Orthorhombic In6NPSb4 from first principles

The starting structure is that of InSb (F-43m), with 1/6 of the Sb replaced by N and 1/6 of the Sb replaced by P in one ordered arrangement.

How was it computed?
The geometry is from r2SCAN (our DFT code, 500 eV cutoff) under symmetry constraints. Values from the hybrid HSE06 (our DFT code) and PBEsol (our DFT code) follow a separate relaxation.

Computing times, on virtual CPUs of a shared AMD EPYC server
Method | k-points | One run
r2SCAN (our DFT code) | 7×2×5 | 2.3 min on 1 CPU
PBEsol (our DFT code) | 7×2×5 | 93 s on 1 CPU
LAK (VASP) | 7×2×5 | not given
HSE06 (our DFT code) | 7×2×5 | 1.8 min on 6 CPUs
One run is the wall time to compute the 12-atom cell from scratch, at fixed geometry with those k-points, plus any analysis of its bands, orbitals and charges, which differs between methods.

The formation energy's elemental references include orthorhombic P. HSE06 tends to make a metal's bands too wide and its moments too large, so a GGA is often nearer to measurement. The density of states is a broadened average over interpolated bands, and can be 20% or more from the value at the Fermi level itself.

Where are the atoms?
data_In6NPSb4
_symmetry_space_group_name_H-M 'Pmm2'
_symmetry_Int_Tables_number 25
_cell_length_a 4.366
_cell_length_b 13.255
_cell_length_c 6.11
_cell_angle_alpha 90
_cell_angle_beta 90
_cell_angle_gamma 90
loop_
_atom_site_label
_atom_site_fract_x
_atom_site_fract_y
_atom_site_fract_z
N1 0.5 0.5 0.2565
P1 0 0 0.7401
In1 0 0.1589 0.9713
In2 0.5 0 0.5137
In3 0.5 0.3683 0.4696
In4 0 0.5 0.0868
Sb1 0.5 0.176 0.2529
Sb2 0 0.3467 0.7577

What does the calculation predict?
Property | r2SCAN | HSE06 | PBEsol
Formation energy (eV/atom) | −0.117 | −0.063 | 0.024
Volume per atom (Å³) | 29.47 | 29.32 | 28.94
Bulk modulus (GPa) | n/a | n/a | 52
Density of states within 0.4 eV of E_F (states/eV per atom) | 0.09 | 0.06 | 0.13
Shear modulus (GPa) | n/a | n/a | 22
Debye temperature from elasticity (K) | n/a | n/a | 211

It has no band gap in r2SCAN, and the states at the Fermi level are mainly Sb p and In p. It has none in HSE06 either.

What is known of its stability?
At 0 K, r2SCAN finds no imaginary vibration at the zone centre.